Relaxed structures: ScAu2Zn2Ga

Films of ScAu2Zn2Ga with (11-20) faces were cut to different thicknesses. Each has the bulk's composition, and bare surfaces. The in-plane lattice was held at the bulk's, and all atoms relaxed.

ScAu2Zn2Ga (P-3m1), relaxed in PBEsol:
{"group": "P-3m1", "cell": {"a": 4.475, "c": 5.73}, "sites": [["Au", "2d", "1/3", "2/3", 0.2475], ["Ga", "1b", 0, 0, 0.5], ["Sc", "1a", 0, 0, 0], ["Zn", "2d", "1/3", "2/3", 0.7442]]}

The (11-20) surface of ScAu2Zn2Ga (P-3m1), 4.5 Å film, relaxed in r2SCAN:
12
Lattice="5.8018 0 0 0 7.7838 0 0 0 15.2351" pbc="T T F"
Zn 1.617 1.329 6.357
Zn 4.185 6.454 6.357
Au 4.393 1.374 6.457
Ga 2.901 3.892 6.516
Au 1.409 6.409 6.457
Sc 0 3.892 6.824
Sc 0 0 8.411
Ga 2.901 0 8.719
Au 1.409 2.517 8.778
Au 4.393 5.266 8.778
Zn 4.185 2.562 8.878
Zn 1.617 5.221 8.878

The (11-20) surface of ScAu2Zn2Ga (P-3m1), 4.5 Å film, relaxed in PBEsol:
12
Lattice="5.7299 0 0 0 7.7506 0 0 0 15.2351" pbc="T T F"
Zn 1.543 1.298 6.337
Zn 4.187 6.453 6.337
Au 4.313 1.392 6.477
Au 1.417 6.359 6.477
Ga 2.865 3.875 6.585
Sc 0 3.875 6.831
Sc 0 0 8.405
Ga 2.865 0 8.65
Au 1.417 2.484 8.758
Au 4.313 5.267 8.758
Zn 4.187 2.578 8.899
Zn 1.543 5.173 8.899

The (11-20) surface of ScAu2Zn2Ga (P-3m1), 6.7 Å film, relaxed in r2SCAN:
18
Lattice="5.8018 0 0 0 7.7838 0 0 0 17.4702" pbc="T T F"
Ga 2.901 3.892 6.263
Zn 1.572 1.28 6.392
Zn 4.23 6.504 6.392
Au 4.352 1.36 6.545
Au 1.449 6.423 6.545
Sc 0 3.892 6.618
Sc 0 0 8.735
Ga 2.901 0 8.735
Au 1.354 2.527 8.735
Zn 4.068 2.717 8.735
Zn 1.734 5.067 8.735
Au 4.447 5.257 8.735
Au 4.352 1.36 10.925
Sc 0 3.892 10.853
Au 1.449 6.423 10.925
Zn 1.572 1.28 11.078
Zn 4.23 6.504 11.078
Ga 2.901 3.892 11.208

The (11-20) surface of ScAu2Zn2Ga (P-3m1), 6.7 Å film, relaxed in PBEsol:
18
Lattice="5.7299 0 0 0 7.7506 0 0 0 17.4702" pbc="T T F"
Zn 1.529 1.266 6.403
Ga 2.865 3.875 6.372
Zn 4.201 6.484 6.403
Au 4.298 1.356 6.534
Au 1.432 6.394 6.534
Sc 0 3.875 6.611
Sc 0 0 8.735
Ga 2.865 0 8.735
Au 1.345 2.522 8.735
Zn 4.088 2.676 8.735
Zn 1.642 5.075 8.735
Au 4.385 5.228 8.735
Au 4.298 1.356 10.936
Sc 0 3.875 10.86
Au 1.432 6.394 10.936
Zn 1.529 1.266 11.067
Ga 2.865 3.875 11.099
Zn 4.201 6.484 11.067

The (11-20) surface of ScAu2Zn2Ga (P-3m1), 8.9 Å film, relaxed in r2SCAN:
24
Lattice="5.8018 0 0 0 7.7838 0 0 0 19.7053" pbc="T T F"
Zn 1.613 1.3 6.385
Zn 4.189 6.483 6.385
Au 4.394 1.357 6.49
Ga 2.901 3.892 6.492
Au 1.408 6.427 6.49
Sc 0 3.892 6.584
Sc 0 0 8.606
Ga 2.901 0 8.666
Au 1.415 2.584 8.744
Au 4.387 5.2 8.744
Zn 4.26 2.626 8.759
Zn 1.542 5.158 8.759
Zn 1.542 1.266 10.947
Zn 4.26 6.518 10.947
Au 4.387 1.308 10.962
Ga 2.901 3.892 11.039
Au 1.415 6.475 10.962
Sc 0 3.892 11.099
Sc 0 0 13.121
Ga 2.901 0 13.213
Au 1.408 2.535 13.215
Au 4.394 5.249 13.215
Zn 4.189 2.592 13.321
Zn 1.613 5.192 13.321

The (11-20) surface of ScAu2Zn2Ga (P-3m1), 8.9 Å film, relaxed in PBEsol:
24
Lattice="5.7299 0 0 0 7.7506 0 0 0 19.7053" pbc="T T F"
Zn 1.565 1.273 6.392
Zn 4.165 6.478 6.392
Au 4.32 1.365 6.507
Au 1.41 6.385 6.507
Sc 0 3.875 6.592
Ga 2.865 3.875 6.562
Sc 0 0 8.611
Ga 2.865 0 8.69
Au 1.405 2.573 8.729
Au 4.325 5.178 8.729
Zn 4.246 2.611 8.78
Zn 1.483 5.14 8.78
Zn 1.483 1.265 10.925
Zn 4.246 6.486 10.925
Au 4.325 1.302 10.976
Ga 2.865 3.875 11.015
Au 1.405 6.448 10.976
Sc 0 3.875 11.094
Sc 0 0 13.113
Ga 2.865 0 13.143
Au 1.41 2.51 13.198
Au 4.32 5.24 13.198
Zn 4.165 2.602 13.313
Zn 1.565 5.148 13.313
